CoPd3Ge2Si2 (Pm)

CoPd3Ge2Si2 was built from CoNi3Ge2Si2 (Pm; itself made from NiSi by substitution) by replacing Ni by Pd.

Method
Structure relaxed by PBE in the program GPAW. Also run on that structure: LAK (VASP). Relaxed separately: the machine-learned potential SevenNet-0.

Computing times, on virtual CPUs of a shared server
Method | k-points | One run
PBE (GPAW) | 7×10×6 | 2.4 min on 8 CPUs
LAK (VASP) | 7×10×6 | not given
SevenNet-0 | n/a | under 1 s on 1 CPU
One run is the wall time to compute the 8-atom cell from scratch, at fixed geometry with those k-points, plus any analysis of its bands, orbitals and charges, which differs between methods.

The density of states is a broadened average over interpolated bands, and can be 20% or more from the value at the Fermi level itself. The properties listed below are for a state with no moment on Co.

Structure
The crystal is monoclinic (Pm). Its primitive cell in JSON:
{"lattice_angstrom": [[5.6241, 0.0, -0.0128], [0.0, 3.4482, 0.0], [-0.0141, 0.0, 6.184]], "species": ["Si", "Si", "Co", "Pd", "Pd", "Pd", "Ge", "Ge"], "fractional": [[0.2928, 0.5, 0.913], [0.6946, 0.0, 0.0636], [0.0084, 0.0, 0.8162], [0.5024, 0.0, 0.7032], [0.5037, 0.5, 0.294], [0.9927, 0.5, 0.1792], [0.8305, 0.5, 0.5956], [0.1748, 0.0, 0.4351]]}

Properties
Property | Method and value
Formation energy (eV/atom) | PBE gives −0.445, SevenNet-0 gives −0.481
Volume per atom (Å³) | PBE gives 14.99, SevenNet-0 gives 15.02
Bulk modulus (GPa) | SevenNet-0 gives 127
Density of states within 0.4 eV of E_F (states/eV per atom) | PBE gives 0.33, LAK gives 0.29

It has no band gap in PBE, and the states at the Fermi level are mainly Co d and Pd d.

Stability
At 0 K, SevenNet-0 finds no imaginary vibration in a supercell of 16 atoms.